Monoclinic Ca6SeTe3S2 from first principles

This crystal was modelled from Ca6SeTe5 (C2/m) by replacing 40% of the Te by S in an ordered pattern.

The DFT code relaxed the cell in HSE06, with the DFT code's soft PAW datasets, plane waves to 420 eV, Gaussian smearing of 0.02 eV, and energies, forces and stresses corrected to twice the k-points along each axis by r2SCAN's change. A copy was also relaxed with r2SCAN and the machine-learned potential PET-OMAD-S.

Computing times, on virtual CPUs of a shared Intel Xeon server
Method | k-points | One run
HSE06 | 2×2×2 | 2.7 min on 1 CPU
r2SCAN | 4×4×4 | 3.3 min on 2 CPUs
r2SCAN+D3(BJ)-ATM | 4×4×4 | 3.4 min on 1 CPU
PET-OMAD-S | n/a | under 1 s on 1 CPU
One run is the wall time to compute the 12-atom cell from scratch, at fixed geometry with those k-points, plus any analysis of its bands, orbitals and charges, which differs between methods. Semilocal runs correct the energies, forces and stresses of HSE06 for a coarse k-mesh, and a single run's time leaves them out.

Spin-orbit coupling is left out of the properties listed below, though the crystal holds Te. The formation energy's elemental references include the S8 molecule. The HSE06 k-mesh is coarse, which can put its gap about 0.05 eV off.

data_Ca6SeTe3S2
_symmetry_space_group_name_H-M 'C2'
_symmetry_Int_Tables_number 5
_cell_length_a 7.473
_cell_length_b 12.947
_cell_length_c 7.465
_cell_angle_alpha 90
_cell_angle_beta 110.14
_cell_angle_gamma 90
loop_
_atom_site_label
_atom_site_fract_x
_atom_site_fract_y
_atom_site_fract_z
Ca1 0.2414 0.5178 0.256
Ca2 0.2416 0.3207 0.7431
Ca3 0.2581 0.1613 0.2521
Se1 0 0.4994 0.5
Te1 0 0.9949 0
Te2 0 0.3352 0
S1 0 0.667 0
S2 0 0.1668 0.5
Te3 0 0.8372 0.5

Property | Method and value
Band gap (eV) | HSE06 gives 2.42, r2SCAN gives 1.99
Formation energy (eV/atom) | HSE06 gives −2.016, r2SCAN gives −2.123, PET-OMAD-S gives −1.868
Volume per atom (Å³) | HSE06 gives 28.25, r2SCAN gives 28.23, PET-OMAD-S gives 27.13
Bulk modulus (GPa) | PET-OMAD-S gives 45

In HSE06 the gap is indirect. PBEsol in a DFT program disagrees on the band gap, giving 1.38 eV.

At 0 K, HSE06 finds no imaginary vibration at the zone centre. Its HSE06 energy of mixing from Ca6SeTe5 and Ca6SeS5 in the C2/m structure is +43 meV/atom.